Cr2MoO9 (P4/mmm)

This crystal was modelled from W2MoO9 (P4/mmm; itself made from WO3 by substitution) by replacing W by Cr.

Method
LDA: plane-wave DFT (VASP), gave the structure
CHGNet 0.3.0: machine-learned potential, relaxed for itself

Computing times, on virtual CPUs of a shared server
Method | k-points | One run
LDA (VASP) | 8×8×3 | 4.9 min on 8 CPUs
CHGNet 0.3.0 | n/a | under 1 s on 1 CPU
One run is the wall time to compute the 12-atom cell from scratch, at fixed geometry with those k-points, plus any analysis of its bands, orbitals and charges, which differs between methods.

A machine-learned potential finds that this structure, once disturbed, distorts and gains at least 189 meV per atom. LDA often misses the gap of magnetic compounds like this one. The spins were started parallel, and another order may lie lower.

Structure
The crystal is tetragonal (P4/mmm). Its primitive cell in extended XYZ format, in Å:
12
Lattice="3.6463 0 0 0 3.6463 0 0 0 10.8407" pbc="T T T"
O 0 0 8.953
O 0 1.823 7.175
O 1.823 0 7.175
O 0 0 1.888
O 0 1.823 0
O 1.823 0 0
O 0 0 5.42
O 0 1.823 3.666
O 1.823 0 3.666
Mo 0 0 0
Cr 0 0 7.181
Cr 0 0 3.66

Stability
At 0 K, CHGNet 0.3.0 finds it unstable, with imaginary vibration at the zone centre (down to 375i cm⁻¹).

Properties
Method | Formation energy (eV/atom) | Spin moment per atom (μB) | Volume per atom (Å³)
LDA | −1.783 | 0.05 | 12.01
CHGNet 0.3.0 | n/a | n/a | 12.99

It has no band gap in LDA, and the states at the Fermi level are mainly O p and Cr d.